Relaxed structures: In2Al4N5Sb

Biaxial strain was applied to In2Al4N5Sb in the (0001) plane. Positive strain is tensile. Indices refer to the conventional cell of the ordered crystal (P3m1). The atoms and the rest of the lattice relaxed, so that the only stress is the imposed one.

In2Al4N5Sb (P3m1), unstable to distortion according to a learned potential, relaxed in rev-vdW-DF2 (Quantum ESPRESSO):
{"group": "P3m1", "cell": {"a": 3.206, "c": 19.669}, "sites": [["Al", "1b", "1/3", "2/3", 0.0528], ["Al", "1b", "1/3", "2/3", 0.3374], ["Al", "1b", "1/3", "2/3", 0.59], ["Al", "1c", "2/3", "1/3", 0.4634], ["In", "1c", "2/3", "1/3", 0.1966], ["In", "1c", "2/3", "1/3", 0.9097], ["N", "1b", "1/3", "2/3", 0.1492], ["N", "1b", "1/3", "2/3", 0.4348], ["N", "1c", "2/3", "1/3", 0.0253], ["N", "1c", "2/3", "1/3", 0.3095], ["N", "1c", "2/3", "1/3", 0.5607], ["Sb", "1b", "1/3", "2/3", 0.7305]]}

In2Al4N5Sb (P3m1), unstable to distortion according to a learned potential, relaxed in LDA (SIESTA):
{"group": "P3m1", "cell": {"a": 3.163, "c": 19.346}, "sites": [["Al", "1b", "1/3", "2/3", 0.052], ["Al", "1b", "1/3", "2/3", 0.3373], ["Al", "1b", "1/3", "2/3", 0.5912], ["Al", "1c", "2/3", "1/3", 0.4638], ["In", "1c", "2/3", "1/3", 0.1964], ["In", "1c", "2/3", "1/3", 0.9088], ["N", "1b", "1/3", "2/3", 0.1487], ["N", "1b", "1/3", "2/3", 0.4349], ["N", "1c", "2/3", "1/3", 0.0241], ["N", "1c", "2/3", "1/3", 0.3091], ["N", "1c", "2/3", "1/3", 0.5615], ["Sb", "1b", "1/3", "2/3", 0.7321]]}

In2Al4N5Sb (P3m1), -2% biaxial strain in the (0001) plane, relaxed in rev-vdW-DF2 (Quantum ESPRESSO):
{"group": "P3m1", "cell": {"a": 3.142, "c": 19.812}, "sites": [["Al", "1b", "1/3", "2/3", 0.0524], ["Al", "1b", "1/3", "2/3", 0.338], ["Al", "1b", "1/3", "2/3", 0.5916], ["Al", "1c", "2/3", "1/3", 0.4645], ["In", "1c", "2/3", "1/3", 0.1974], ["In", "1c", "2/3", "1/3", 0.9098], ["N", "1b", "1/3", "2/3", 0.1477], ["N", "1b", "1/3", "2/3", 0.4345], ["N", "1c", "2/3", "1/3", 0.0236], ["N", "1c", "2/3", "1/3", 0.3089], ["N", "1c", "2/3", "1/3", 0.5609], ["Sb", "1b", "1/3", "2/3", 0.7306]]}

In2Al4N5Sb (P3m1), -2% biaxial strain in the (0001) plane, relaxed in LDA (SIESTA):
{"group": "P3m1", "cell": {"a": 3.1, "c": 19.511}, "sites": [["Al", "1b", "1/3", "2/3", 0.0519], ["Al", "1b", "1/3", "2/3", 0.3379], ["Al", "1b", "1/3", "2/3", 0.5925], ["Al", "1c", "2/3", "1/3", 0.4648], ["In", "1c", "2/3", "1/3", 0.1973], ["In", "1c", "2/3", "1/3", 0.9093], ["N", "1b", "1/3", "2/3", 0.1473], ["N", "1b", "1/3", "2/3", 0.4345], ["N", "1c", "2/3", "1/3", 0.0227], ["N", "1c", "2/3", "1/3", 0.3085], ["N", "1c", "2/3", "1/3", 0.5615], ["Sb", "1b", "1/3", "2/3", 0.7318]]}

In2Al4N5Sb (P3m1), -1% biaxial strain in the (0001) plane, relaxed in rev-vdW-DF2 (Quantum ESPRESSO):
{"group": "P3m1", "cell": {"a": 3.174, "c": 19.741}, "sites": [["Al", "1b", "1/3", "2/3", 0.0526], ["Al", "1b", "1/3", "2/3", 0.3377], ["Al", "1b", "1/3", "2/3", 0.5908], ["Al", "1c", "2/3", "1/3", 0.464], ["In", "1c", "2/3", "1/3", 0.197], ["In", "1c", "2/3", "1/3", 0.9098], ["N", "1b", "1/3", "2/3", 0.1485], ["N", "1b", "1/3", "2/3", 0.4346], ["N", "1c", "2/3", "1/3", 0.0244], ["N", "1c", "2/3", "1/3", 0.3092], ["N", "1c", "2/3", "1/3", 0.5608], ["Sb", "1b", "1/3", "2/3", 0.7306]]}

In2Al4N5Sb (P3m1), -1% biaxial strain in the (0001) plane, relaxed in LDA (SIESTA):
{"group": "P3m1", "cell": {"a": 3.132, "c": 19.43}, "sites": [["Al", "1b", "1/3", "2/3", 0.0519], ["Al", "1b", "1/3", "2/3", 0.3376], ["Al", "1b", "1/3", "2/3", 0.5919], ["Al", "1c", "2/3", "1/3", 0.4643], ["In", "1c", "2/3", "1/3", 0.1968], ["In", "1c", "2/3", "1/3", 0.909], ["N", "1b", "1/3", "2/3", 0.148], ["N", "1b", "1/3", "2/3", 0.4347], ["N", "1c", "2/3", "1/3", 0.0234], ["N", "1c", "2/3", "1/3", 0.3088], ["N", "1c", "2/3", "1/3", 0.5615], ["Sb", "1b", "1/3", "2/3", 0.732]]}

In2Al4N5Sb (P3m1), +1% biaxial strain in the (0001) plane, relaxed in rev-vdW-DF2 (Quantum ESPRESSO):
{"group": "P3m1", "cell": {"a": 3.238, "c": 19.592}, "sites": [["Al", "1b", "1/3", "2/3", 0.053], ["Al", "1b", "1/3", "2/3", 0.3371], ["Al", "1b", "1/3", "2/3", 0.5893], ["Al", "1c", "2/3", "1/3", 0.4629], ["In", "1c", "2/3", "1/3", 0.1962], ["In", "1c", "2/3", "1/3", 0.9096], ["N", "1b", "1/3", "2/3", 0.15], ["N", "1b", "1/3", "2/3", 0.4349], ["N", "1c", "2/3", "1/3", 0.026], ["N", "1c", "2/3", "1/3", 0.3098], ["N", "1c", "2/3", "1/3", 0.5606], ["Sb", "1b", "1/3", "2/3", 0.7305]]}

In2Al4N5Sb (P3m1), +1% biaxial strain in the (0001) plane, relaxed in LDA (SIESTA):
{"group": "P3m1", "cell": {"a": 3.195, "c": 19.262}, "sites": [["Al", "1b", "1/3", "2/3", 0.0521], ["Al", "1b", "1/3", "2/3", 0.337], ["Al", "1b", "1/3", "2/3", 0.5905], ["Al", "1c", "2/3", "1/3", 0.4633], ["In", "1c", "2/3", "1/3", 0.1959], ["In", "1c", "2/3", "1/3", 0.9085], ["N", "1b", "1/3", "2/3", 0.1494], ["N", "1b", "1/3", "2/3", 0.4352], ["N", "1c", "2/3", "1/3", 0.0248], ["N", "1c", "2/3", "1/3", 0.3095], ["N", "1c", "2/3", "1/3", 0.5616], ["Sb", "1b", "1/3", "2/3", 0.7323]]}

In2Al4N5Sb (P3m1), +2% biaxial strain in the (0001) plane, relaxed in rev-vdW-DF2 (Quantum ESPRESSO):
{"group": "P3m1", "cell": {"a": 3.27, "c": 19.515}, "sites": [["Al", "1b", "1/3", "2/3", 0.0533], ["Al", "1b", "1/3", "2/3", 0.3369], ["Al", "1b", "1/3", "2/3", 0.5884], ["Al", "1c", "2/3", "1/3", 0.4624], ["In", "1c", "2/3", "1/3", 0.1958], ["In", "1c", "2/3", "1/3", 0.9095], ["N", "1b", "1/3", "2/3", 0.1508], ["N", "1b", "1/3", "2/3", 0.435], ["N", "1c", "2/3", "1/3", 0.0268], ["N", "1c", "2/3", "1/3", 0.3101], ["N", "1c", "2/3", "1/3", 0.5605], ["Sb", "1b", "1/3", "2/3", 0.7305]]}

In2Al4N5Sb (P3m1), +2% biaxial strain in the (0001) plane, relaxed in LDA (SIESTA):
{"group": "P3m1", "cell": {"a": 3.227, "c": 19.174}, "sites": [["Al", "1b", "1/3", "2/3", 0.0522], ["Al", "1b", "1/3", "2/3", 0.3367], ["Al", "1b", "1/3", "2/3", 0.5897], ["Al", "1c", "2/3", "1/3", 0.4628], ["In", "1c", "2/3", "1/3", 0.1954], ["In", "1c", "2/3", "1/3", 0.9082], ["N", "1b", "1/3", "2/3", 0.1502], ["N", "1b", "1/3", "2/3", 0.4354], ["N", "1c", "2/3", "1/3", 0.0256], ["N", "1c", "2/3", "1/3", 0.3098], ["N", "1c", "2/3", "1/3", 0.5615], ["Sb", "1b", "1/3", "2/3", 0.7324]]}

In2Al4N5Sb (P3m1), +2% biaxial strain in the (0001) plane, other dimensions held, relaxed in rev-vdW-DF2 (Quantum ESPRESSO):
{"group": "P3m1", "cell": {"a": 3.27, "c": 19.669}, "sites": [["Al", "1b", "1/3", "2/3", 0.0547], ["Al", "1b", "1/3", "2/3", 0.3368], ["Al", "1b", "1/3", "2/3", 0.5871], ["Al", "1c", "2/3", "1/3", 0.4616], ["In", "1c", "2/3", "1/3", 0.1964], ["In", "1c", "2/3", "1/3", 0.9117], ["N", "1b", "1/3", "2/3", 0.1515], ["N", "1b", "1/3", "2/3", 0.4343], ["N", "1c", "2/3", "1/3", 0.0283], ["N", "1c", "2/3", "1/3", 0.31], ["N", "1c", "2/3", "1/3", 0.5591], ["Sb", "1b", "1/3", "2/3", 0.7283]]}

In2Al4N5Sb (P3m1), +2% biaxial strain in the (0001) plane, other dimensions held, relaxed in LDA (SIESTA):
{"group": "P3m1", "cell": {"a": 3.227, "c": 19.347}, "sites": [["Al", "1b", "1/3", "2/3", 0.0538], ["Al", "1b", "1/3", "2/3", 0.3366], ["Al", "1b", "1/3", "2/3", 0.5883], ["Al", "1c", "2/3", "1/3", 0.4621], ["In", "1c", "2/3", "1/3", 0.1961], ["In", "1c", "2/3", "1/3", 0.9107], ["N", "1b", "1/3", "2/3", 0.151], ["N", "1b", "1/3", "2/3", 0.4346], ["N", "1c", "2/3", "1/3", 0.0271], ["N", "1c", "2/3", "1/3", 0.3097], ["N", "1c", "2/3", "1/3", 0.56], ["Sb", "1b", "1/3", "2/3", 0.7301]]}
